In4Ga4SSe7 (Pm)

The starting structure is that of InSe (P6_3/mmc), with 1/2 of the In replaced by Ga and 1/8 of the Se replaced by S in one ordered arrangement.

Method
PBE+D3(BJ): plane-wave DFT (VASP), gave the structure
SevenNet-0+D3(BJ): machine-learned potential, relaxed for itself

Computing times, on virtual CPUs of a shared server
Method | k-points | One run
PBE+D3(BJ) (VASP) | 4×6×2 | 2.5 min on 4 CPUs
r2SCAN+rVV10 (VASP) | 4×6×2 | 29 min on 8 CPUs
SevenNet-0+D3(BJ) | n/a | under 1 s on 1 CPU
One run is the wall time to compute the 16-atom cell from scratch, at fixed geometry with those k-points, plus any analysis of its bands, orbitals and charges, which differs between methods.

The formation energy's elemental references include the S8 molecule.

Structure
The crystal is monoclinic (Pm). Its primitive cell in fractional coordinates:
a, b, c = 6.7, 3.873, 16.353 Å; α, β, γ = 90°, 90°, 90°
S 0.8334 0.5 0.3989
Ga 0.8329 0.5 0.663
Ga 0.6726 0 0.3385
Ga 0.3338 0 0.663
Ga 0.1598 0.5 0.3383
Se 0.6669 0 0.9076
Se 0.6672 0 0.5929
Se 0.8329 0.5 0.0929
Se 0.3327 0 0.4069
Se 0.1669 0.5 0.9074
Se 0.1664 0.5 0.5935
Se 0.334 0 0.0947
In 0.6688 0 0.1778
In 0.8331 0.5 0.8233
In 0.1651 0.5 0.178
In 0.3337 0 0.8233

Stability
At 0 K, SevenNet-0+D3(BJ) finds no imaginary vibration in a supercell of 64 atoms.

Properties
Method | Formation energy (eV/atom) | Bulk modulus (GPa)
PBE+D3(BJ) | −0.501 | n/a
SevenNet-0+D3(BJ) | −0.527 | 32